Relaxed structures: TiRuCoGe

One point defect at a time was put into TiRuCoGe: Co vacancy; Ge-on-Co antisite; Ru vacancy. The perfect cell has 32 atoms. Its lattice was held, and the atoms relaxed.

TiRuCoGe (F-43m), spin-polarized, relaxed in r2SCAN:
{"group": "F-43m", "cell": {"a": 5.95}, "sites": [["Co", "4d", 0.25, 0.25, 0.75], ["Ge", "4b", 0, 0, 0.5], ["Ru", "4c", 0.25, 0.25, 0.25], ["Ti", "4a", 0, 0, 0]]}

A neutral Co vacancy in TiRuCoGe (F-43m), 32-atom cell, spin-polarized, relaxed in r2SCAN (doubtful):
{"group": "F-43m", "cell": {"a": 11.9}, "sites": [["Co", "4c", 0.25, 0.25, 0.25], ["Co", "24f", 0, 0, 0.2505], ["Ge", "16e", 0.1237, 0.1237, 0.3763], ["Ge", "16e", 0.1273, 0.1273, 0.8727], ["Ru", "4a", 0, 0, 0], ["Ru", "4b", 0, 0, 0.5], ["Ru", "24g", 0.0031, 0.25, 0.25], ["Ti", "16e", 0.1244, 0.1244, 0.1244], ["Ti", "16e", 0.1294, 0.1294, 0.6294]]}

A neutral Co vacancy in TiRuCoGe (F-43m), 32-atom cell, spin-polarized, relaxed in PBEsol:
{"group": "F-43m", "cell": {"a": 11.822}, "sites": [["Co", "4c", 0.25, 0.25, 0.25], ["Co", "24f", 0, 0, 0.2504], ["Ge", "16e", 0.1238, 0.1238, 0.3762], ["Ge", "16e", 0.1275, 0.1275, 0.8725], ["Ru", "4a", 0, 0, 0], ["Ru", "4b", 0, 0, 0.5], ["Ru", "24g", 0.0031, 0.25, 0.25], ["Ti", "16e", 0.1243, 0.1243, 0.1243], ["Ti", "16e", 0.1293, 0.1293, 0.6293]]}

A neutral Ge-on-Co antisite in TiRuCoGe (F-43m), 32-atom cell, spin-polarized, relaxed in r2SCAN:
{"group": "F-43m", "cell": {"a": 11.9}, "sites": [["Co", "4c", 0.25, 0.25, 0.25], ["Co", "24f", 0, 0, 0.2493], ["Ge", "4d", 0.25, 0.25, 0.75], ["Ge", "16e", 0.1194, 0.1194, 0.8806], ["Ge", "16e", 0.1247, 0.1247, 0.3753], ["Ru", "4a", 0, 0, 0], ["Ru", "4b", 0, 0, 0.5], ["Ru", "24g", 0.0014, 0.25, 0.75], ["Ti", "16e", 0.1234, 0.1234, 0.6234], ["Ti", "16e", 0.1265, 0.1265, 0.1265]]}

A neutral Ge-on-Co antisite in TiRuCoGe (F-43m), 32-atom cell, spin-polarized, relaxed in PBEsol:
{"group": "F-43m", "cell": {"a": 11.822}, "sites": [["Co", "4c", 0.25, 0.25, 0.25], ["Co", "24f", 0, 0, 0.2498], ["Ge", "4d", 0.25, 0.25, 0.75], ["Ge", "16e", 0.1199, 0.1199, 0.8801], ["Ge", "16e", 0.1243, 0.1243, 0.3757], ["Ru", "4a", 0, 0, 0], ["Ru", "4b", 0, 0, 0.5], ["Ru", "24g", 0.0014, 0.25, 0.25], ["Ti", "16e", 0.1237, 0.1237, 0.6237], ["Ti", "16e", 0.1263, 0.1263, 0.1263]]}

A neutral Ru vacancy in TiRuCoGe (F-43m), 32-atom cell, spin-polarized, relaxed in r2SCAN:
{"group": "F-43m", "cell": {"a": 11.9}, "sites": [["Co", "4c", 0.25, 0.25, 0.25], ["Co", "4d", 0.25, 0.25, 0.75], ["Co", "24f", 0, 0, 0.2519], ["Ge", "16e", 0.1216, 0.1216, 0.8784], ["Ge", "16e", 0.1257, 0.1257, 0.3743], ["Ru", "4b", 0, 0, 0.5], ["Ru", "24g", 0.0011, 0.25, 0.25], ["Ti", "16e", 0.1193, 0.1193, 0.1193], ["Ti", "16e", 0.1254, 0.1254, 0.6254]]}

A neutral Ru vacancy in TiRuCoGe (F-43m), 32-atom cell, spin-polarized, relaxed in PBEsol:
{"group": "F-43m", "cell": {"a": 11.822}, "sites": [["Co", "4c", 0.25, 0.25, 0.25], ["Co", "4d", 0.25, 0.25, 0.75], ["Co", "24f", 0, 0, 0.2521], ["Ge", "16e", 0.1205, 0.1205, 0.8795], ["Ge", "16e", 0.1256, 0.1256, 0.3744], ["Ru", "4b", 0, 0, 0.5], ["Ru", "24g", 0.0007, 0.25, 0.25], ["Ti", "16e", 0.1193, 0.1193, 0.1193], ["Ti", "16e", 0.1255, 0.1255, 0.6255]]}
